Relaxed structures: Hf3ZrTi2N6

In Hf3ZrTi2N6, every Hf atom was replaced by Nb, Ta or W. Each began in the structure of Hf3ZrTi2N6, and the atoms and the lattice relaxed within its symmetry.

Hf3ZrTi2N6 (P4/mmm), relaxed in HSE06:
{"group": "P4/mmm", "cell": {"a": 3.143, "c": 13.336}, "sites": [["Hf", "1b", 0, 0, 0.5], ["Hf", "2g", 0, 0, 0.1744], ["N", "1a", 0, 0, 0], ["N", "1d", 0.5, 0.5, 0.5], ["N", "2g", 0, 0, 0.3363], ["N", "2h", 0.5, 0.5, 0.1728], ["Ti", "2h", 0.5, 0.5, 0.3358], ["Zr", "1c", 0.5, 0.5, 0]]}

Nb3ZrTi2N6 (P4/mmm), unstable to distortion according to a learned potential, relaxed in PBEsol:
{"group": "P4/mmm", "cell": {"a": 3.092, "c": 13.012}, "sites": [["N", "1a", 0, 0, 0], ["N", "1d", 0.5, 0.5, 0.5], ["N", "2g", 0, 0, 0.3365], ["N", "2h", 0.5, 0.5, 0.1735], ["Nb", "1b", 0, 0, 0.5], ["Nb", "2g", 0, 0, 0.1743], ["Ti", "2h", 0.5, 0.5, 0.3356], ["Zr", "1c", 0.5, 0.5, 0]]}

Nb3ZrTi2N6 (P4/mmm), unstable to distortion according to a learned potential, relaxed in HSE06:
{"group": "P4/mmm", "cell": {"a": 3.093, "c": 13.033}, "sites": [["N", "1a", 0, 0, 0], ["N", "1d", 0.5, 0.5, 0.5], ["N", "2g", 0, 0, 0.338], ["N", "2h", 0.5, 0.5, 0.1726], ["Nb", "1b", 0, 0, 0.5], ["Nb", "2g", 0, 0, 0.1764], ["Ti", "2h", 0.5, 0.5, 0.3339], ["Zr", "1c", 0.5, 0.5, 0]]}

Ta3ZrTi2N6 (P4/mmm), unstable to distortion according to a learned potential, relaxed in PBEsol:
{"group": "P4/mmm", "cell": {"a": 3.089, "c": 12.992}, "sites": [["N", "1a", 0, 0, 0], ["N", "1d", 0.5, 0.5, 0.5], ["N", "2g", 0, 0, 0.3365], ["N", "2h", 0.5, 0.5, 0.1733], ["Ta", "1b", 0, 0, 0.5], ["Ta", "2g", 0, 0, 0.1743], ["Ti", "2h", 0.5, 0.5, 0.3355], ["Zr", "1c", 0.5, 0.5, 0]]}

Ta3ZrTi2N6 (P4/mmm), unstable to distortion according to a learned potential, relaxed in HSE06:
{"group": "P4/mmm", "cell": {"a": 3.093, "c": 13.025}, "sites": [["N", "1a", 0, 0, 0], ["N", "1d", 0.5, 0.5, 0.5], ["N", "2g", 0, 0, 0.338], ["N", "2h", 0.5, 0.5, 0.1723], ["Ta", "1b", 0, 0, 0.5], ["Ta", "2g", 0, 0, 0.1765], ["Ti", "2h", 0.5, 0.5, 0.3338], ["Zr", "1c", 0.5, 0.5, 0]]}

W3ZrTi2N6 (P4/mmm), unstable to distortion according to a learned potential, relaxed in PBEsol:
{"group": "P4/mmm", "cell": {"a": 3.053, "c": 12.919}, "sites": [["N", "1a", 0, 0, 0], ["N", "1d", 0.5, 0.5, 0.5], ["N", "2g", 0, 0, 0.3362], ["N", "2h", 0.5, 0.5, 0.1741], ["Ti", "2h", 0.5, 0.5, 0.336], ["W", "1b", 0, 0, 0.5], ["W", "2g", 0, 0, 0.1736], ["Zr", "1c", 0.5, 0.5, 0]]}

W3ZrTi2N6 (P4/mmm), unstable to distortion according to a learned potential, relaxed in HSE06:
{"group": "P4/mmm", "cell": {"a": 3.051, "c": 12.963}, "sites": [["N", "1a", 0, 0, 0], ["N", "1d", 0.5, 0.5, 0.5], ["N", "2g", 0, 0, 0.3375], ["N", "2h", 0.5, 0.5, 0.1732], ["Ti", "2h", 0.5, 0.5, 0.3336], ["W", "1b", 0, 0, 0.5], ["W", "2g", 0, 0, 0.1748], ["Zr", "1c", 0.5, 0.5, 0]]}

W3ZrTi2N6 (P4/mmm), held on the lattice of Hf3ZrTi2N6, relaxed in r2SCAN:
{"group": "P4/mmm", "cell": {"a": 3.153, "c": 13.375}, "sites": [["N", "1a", 0, 0, 0], ["N", "1d", 0.5, 0.5, 0.5], ["N", "2g", 0, 0, 0.3425], ["N", "2h", 0.5, 0.5, 0.1703], ["Ti", "2h", 0.5, 0.5, 0.3338], ["W", "1b", 0, 0, 0.5], ["W", "2g", 0, 0, 0.1867], ["Zr", "1c", 0.5, 0.5, 0]]}

W3ZrTi2N6 (P4/mmm), held on the lattice of Hf3ZrTi2N6, relaxed in PBEsol:
{"group": "P4/mmm", "cell": {"a": 3.134, "c": 13.287}, "sites": [["N", "1a", 0, 0, 0], ["N", "1d", 0.5, 0.5, 0.5], ["N", "2g", 0, 0, 0.3386], ["N", "2h", 0.5, 0.5, 0.1732], ["Ti", "2h", 0.5, 0.5, 0.3357], ["W", "1b", 0, 0, 0.5], ["W", "2g", 0, 0, 0.1796], ["Zr", "1c", 0.5, 0.5, 0]]}

W3ZrTi2N6 (P4/mmm), held on the lattice of Hf3ZrTi2N6, relaxed in HSE06:
{"group": "P4/mmm", "cell": {"a": 3.143, "c": 13.336}, "sites": [["N", "1a", 0, 0, 0], ["N", "1d", 0.5, 0.5, 0.5], ["N", "2g", 0, 0, 0.3429], ["N", "2h", 0.5, 0.5, 0.1702], ["Ti", "2h", 0.5, 0.5, 0.3322], ["W", "1b", 0, 0, 0.5], ["W", "2g", 0, 0, 0.1862], ["Zr", "1c", 0.5, 0.5, 0]]}
